Relaxed structures: Ti3Ga2N

Films of Ti3Ga2N with (001) faces were cut to different thicknesses. Each has the bulk's composition, and bare surfaces. Indices refer to the conventional cell of the ordered crystal (P4132). The in-plane lattice was held at the bulk's, and all atoms relaxed.

Ti3Ga2N (P4132), relaxed in PBEsol:
{"group": "P4_132", "cell": {"a": 6.787}, "sites": [["Ga", "8c", 0.0697, 0.0697, 0.0697], ["N", "4a", 0.125, 0.625, 0.875], ["Ti", "12d", 0.0406, 0.875, 0.7094]]}

The (001) surface of Ti3Ga2N (P4132), 5.1 Å film, relaxed in r2SCAN:
18
Lattice="6.8348 0 0 0 6.8348 0 0 0 17.5388" pbc="T T F"
Ti 0.021 4.198 6.55
Ga 4.493 5.687 6.685
N 6.048 2.616 7.153
Ga 2.779 3.865 7.252
Ti 2.066 6.508 7.39
Ti 4.341 1.545 7.588
Ti 0.932 2.046 8.085
Ga 6.336 6.332 8.297
N 2.71 1.002 8.769
Ti 5.428 3.719 8.769
Ga 1.206 4.628 9.242
Ti 3.755 6.058 9.454
Ti 3.254 2.632 9.951
Ti 1.382 0.357 10.149
Ga 5.573 1.071 10.286
N 4.324 4.339 10.386
Ga 0.561 2.785 10.854
Ti 5.907 5.147 10.988

The (001) surface of Ti3Ga2N (P4132), 5.1 Å film, relaxed in PBEsol:
18
Lattice="6.7871 0 0 0 6.7871 0 0 0 17.5388" pbc="T T F"
Ti 0.045 4.155 6.568
Ga 4.476 5.634 6.698
N 6.001 2.601 7.155
Ga 2.781 3.819 7.28
Ti 2.058 6.46 7.394
Ti 4.319 1.512 7.604
Ti 0.925 2.019 8.098
Ga 6.293 6.296 8.309
N 2.695 0.998 8.769
Ti 5.387 3.69 8.769
Ga 1.206 4.597 9.23
Ti 3.716 6.015 9.441
Ti 3.209 2.622 9.935
Ti 1.37 0.361 10.144
Ga 5.516 1.084 10.258
N 4.298 4.305 10.384
Ga 0.544 2.779 10.841
Ti 5.852 5.135 10.971

The (001) surface of Ti3Ga2N (P4132), 6.8 Å film, relaxed in r2SCAN:
24
Lattice="6.8348 0 0 0 6.8348 0 0 0 19.2355" pbc="T T F"
Ti 6.801 4.205 6.582
Ga 4.509 5.656 6.663
N 6.012 2.636 7.21
Ga 2.729 3.831 7.156
Ti 2.055 6.481 7.317
Ti 4.351 1.535 7.529
Ti 0.886 1.994 8.113
Ga 6.335 6.302 8.351
N 2.656 0.906 8.713
Ti 5.412 3.714 8.898
Ga 1.238 4.599 9.151
Ti 3.71 5.985 9.41
Ti 3.125 2.567 9.825
Ga 5.596 1.181 10.084
Ti 1.422 0.296 10.337
N 4.179 4.323 10.522
Ga 0.5 2.884 10.884
Ti 5.949 5.412 11.122
Ti 2.483 4.953 11.707
Ti 4.78 3.064 11.919
N 0.823 6.054 12.025
Ga 4.106 0.413 12.079
Ga 2.326 2.238 12.573
Ti 0.034 0.787 12.653

The (001) surface of Ti3Ga2N (P4132), 6.8 Å film, relaxed in PBEsol:
24
Lattice="6.7871 0 0 0 6.7871 0 0 0 19.2355" pbc="T T F"
Ti 6.779 4.171 6.607
Ga 4.491 5.616 6.672
N 5.97 2.627 7.226
Ga 2.731 3.797 7.19
Ti 2.043 6.435 7.324
Ti 4.325 1.512 7.553
Ti 0.884 1.972 8.129
Ga 6.293 6.267 8.352
N 2.641 0.905 8.716
Ti 5.371 3.688 8.912
Ga 1.234 4.574 9.158
Ti 3.684 5.946 9.404
Ti 3.103 2.552 9.831
Ga 5.553 1.18 10.078
Ti 1.416 0.294 10.323
N 4.146 4.299 10.519
Ga 0.494 2.873 10.884
Ti 5.903 5.366 11.107
Ti 2.462 4.906 11.683
Ti 4.744 3.041 11.912
Ga 4.056 0.404 12.045
N 0.818 6.02 12.01
Ti 0.008 0.777 12.629
Ga 2.296 2.222 12.563

The (001) surface of Ti3Ga2N (P4132), 8.5 Å film, relaxed in r2SCAN:
30
Lattice="6.8348 0 0 0 6.8348 0 0 0 20.9323" pbc="T T F"
Ti 0.02 4.193 6.573
Ga 4.53 5.644 6.63
N 6.029 2.637 7.197
Ga 2.743 3.816 7.162
Ti 2.062 6.481 7.288
Ti 4.391 1.52 7.534
Ti 0.889 1.976 8.137
Ga 6.347 6.32 8.321
N 2.633 0.884 8.708
Ti 5.427 3.707 8.876
Ga 1.246 4.627 9.133
Ti 3.728 5.994 9.344
Ti 3.15 2.528 9.838
Ga 5.642 1.185 10.105
Ti 1.456 0.252 10.466
N 4.239 4.304 10.466
Ga 0.524 2.901 10.827
Ti 6.015 5.393 11.094
Ti 2.55 4.816 11.588
Ga 3.917 0.462 11.8
Ti 4.836 3.117 12.057
N 0.825 5.911 12.224
Ga 2.223 2.197 12.611
Ti 6.567 0.819 12.795
Ti 0.188 4.152 13.398
Ti 2.063 6.482 13.645
N 5.907 2.515 13.735
Ga 4.727 5.8 13.77
Ga 2.899 4.013 14.303
Ti 4.35 1.689 14.359

The (001) surface of Ti3Ga2N (P4132), 8.5 Å film, relaxed in PBEsol:
30
Lattice="6.7871 0 0 0 6.7871 0 0 0 20.9323" pbc="T T F"
Ti 0.038 4.158 6.599
Ga 4.506 5.605 6.647
N 5.982 2.624 7.21
Ga 2.744 3.78 7.203
Ti 2.047 6.434 7.305
Ti 4.356 1.493 7.567
Ti 0.883 1.955 8.155
Ga 6.303 6.283 8.329
N 2.609 0.882 8.729
Ti 5.381 3.685 8.881
Ga 1.238 4.599 9.146
Ti 3.698 5.953 9.35
Ti 3.127 2.52 9.848
Ga 5.594 1.188 10.095
Ti 1.444 0.253 10.466
N 4.208 4.276 10.466
Ga 0.509 2.89 10.837
Ti 5.964 5.357 11.084
Ti 2.531 4.785 11.582
Ga 3.885 0.458 11.787
Ti 4.799 3.103 12.051
N 0.815 5.875 12.203
Ga 2.201 2.181 12.603
Ti 6.529 0.813 12.777
Ti 0.204 4.128 13.365
Ti 2.05 6.437 13.627
N 5.86 2.502 13.722
Ga 4.704 5.74 13.73
Ti 4.326 1.659 14.333
Ga 2.879 3.978 14.285

The (001) surface of Ti3Ga2N (P4132), 10.2 Å film, relaxed in r2SCAN:
36
Lattice="6.8348 0 0 0 6.8348 0 0 0 22.6291" pbc="T T F"
Ti 0.03 4.206 6.564
Ga 4.535 5.662 6.625
N 6.042 2.643 7.169
Ga 2.764 3.833 7.18
Ti 2.075 6.501 7.296
Ti 4.403 1.533 7.531
Ti 0.891 1.998 8.128
Ga 6.351 6.33 8.319
N 2.64 0.901 8.712
Ti 5.417 3.722 8.846
Ga 1.249 4.633 9.129
Ti 3.733 5.996 9.348
Ti 3.165 2.537 9.85
Ga 5.627 1.205 10.085
Ti 1.447 0.266 10.445
N 4.256 4.279 10.472
Ga 0.494 2.916 10.817
Ti 5.996 5.414 11.031
Ti 2.578 4.838 11.598
Ga 3.911 0.502 11.813
Ti 4.865 3.152 12.184
N 0.839 5.974 12.157
Ga 2.21 2.213 12.544
Ti 6.582 0.88 12.78
Ti 0.315 4.256 13.281
Ga 4.667 5.619 13.5
Ti 1.999 6.53 13.783
N 6.058 2.516 13.917
Ga 2.934 3.922 14.31
Ti 4.309 1.42 14.501
Ti 0.986 1.885 15.098
Ti 5.492 3.752 15.333
Ga 6.181 6.419 15.449
N 2.625 0.775 15.46
Ga 1.118 4.59 16.004
Ti 3.448 6.046 16.065

The (001) surface of Ti3Ga2N (P4132), 10.2 Å film, relaxed in PBEsol:
36
Lattice="6.7871 0 0 0 6.7871 0 0 0 22.6291" pbc="T T F"
Ti 0.05 4.167 6.596
Ga 4.509 5.618 6.647
N 5.993 2.63 7.188
Ga 2.769 3.792 7.234
Ti 2.057 6.45 7.321
Ti 4.369 1.503 7.573
Ti 0.883 1.972 8.154
Ga 6.307 6.288 8.329
N 2.621 0.898 8.735
Ti 5.375 3.693 8.864
Ga 1.243 4.601 9.148
Ti 3.706 5.949 9.36
Ti 3.14 2.525 9.868
Ga 5.58 1.202 10.082
Ti 1.434 0.263 10.44
N 4.226 4.245 10.484
Ga 0.48 2.9 10.831
Ti 5.948 5.374 11.032
Ti 2.555 4.806 11.597
Ga 3.874 0.493 11.798
N 0.833 5.936 12.145
Ti 4.827 3.131 12.189
Ga 2.186 2.191 12.547
Ti 6.533 0.869 12.761
Ti 0.312 4.232 13.269
Ga 4.636 5.579 13.481
Ti 1.981 6.488 13.765
N 6.014 2.496 13.895
Ga 2.913 3.892 14.3
Ti 4.277 1.422 14.475
Ti 0.976 1.891 15.056
Ti 5.451 3.731 15.308
N 2.6 0.763 15.441
Ga 6.162 6.389 15.395
Ga 1.116 4.563 15.982
Ti 3.444 6.013 16.033
